Relaxed structures: Sc2PtZn

The outermost plane of Sc on both faces of a (110) film of Sc2PtZn was replaced by Mg, Lu or Ta. The film has 16 atoms in its cell. They relaxed, at the in-plane lattice that an earlier step gave it.

A (110) film of Sc2PtZn, about 9 Å thick, relaxed in PBEsol (VASP):
16
Lattice="4.6274 0 0 0 6.5441 0 0 0 19.9455" pbc="T T F"
Sc 0 1.601 6.39
Sc 0 4.943 6.39
Zn 2.314 3.272 6.524
Pt 2.314 0 6.847
Zn 0 0 8.617
Pt 0 3.272 8.553
Sc 2.314 1.667 8.873
Sc 2.314 4.877 8.873
Sc 0 1.605 11.073
Sc 0 4.939 11.073
Zn 2.314 3.272 11.328
Pt 2.314 0 11.392
Pt 0 3.272 13.099
Zn 0 0 13.422
Sc 2.314 1.671 13.555
Sc 2.314 4.873 13.555

A (110) film of Sc2PtZn, about 9 Å thick, with Mg for the outermost Sc, relaxed in PBEsol (VASP):
16
Lattice="4.6274 0 0 0 6.5441 0 0 0 20.157" pbc="T T F"
Zn 2.314 3.272 6.503
Mg 0 1.584 6.678
Mg 0 4.96 6.678
Pt 2.314 0 6.875
Sc 2.314 1.653 8.868
Sc 2.314 4.891 8.868
Zn 0 0 8.984
Pt 0 3.272 9.136
Pt 2.314 0 11.021
Zn 2.314 3.272 11.173
Sc 0 1.619 11.289
Sc 0 4.925 11.289
Pt 0 3.272 13.282
Mg 2.314 1.688 13.478
Mg 2.314 4.856 13.478
Zn 0 0 13.654

A (110) film of Sc2PtZn, about 9 Å thick, with Lu for the outermost Sc, relaxed in PBEsol (VASP):
16
Lattice="4.6274 0 0 0 6.5441 0 0 0 20.157" pbc="T T F"
Lu 0 1.611 6.367
Lu 0 4.933 6.367
Zn 2.314 3.272 6.653
Pt 2.314 0 6.925
Zn 0 0 8.723
Pt 0 3.272 8.666
Sc 2.314 1.667 8.986
Sc 2.314 4.877 8.986
Sc 0 1.605 11.171
Sc 0 4.939 11.171
Zn 2.314 3.272 11.434
Pt 2.314 0 11.491
Pt 0 3.272 13.232
Zn 0 0 13.504
Lu 2.314 1.661 13.79
Lu 2.314 4.883 13.79

A (110) film of Sc2PtZn, about 9 Å thick, with Ta for the outermost Sc, relaxed in PBEsol (VASP):
16
Lattice="4.6274 0 0 0 6.5441 0 0 0 20.157" pbc="T T F"
Zn 2.314 3.272 6.187
Ta 0 1.605 6.667
Ta 0 4.939 6.667
Pt 2.314 0 6.89
Pt 0 3.272 8.515
Zn 0 0 8.832
Sc 2.314 1.679 8.919
Sc 2.314 4.865 8.919
Sc 0 1.593 11.238
Sc 0 4.951 11.238
Zn 2.314 3.272 11.325
Pt 2.314 0 11.642
Pt 0 3.272 13.267
Ta 2.314 1.667 13.49
Ta 2.314 4.877 13.49
Zn 0 0 13.97
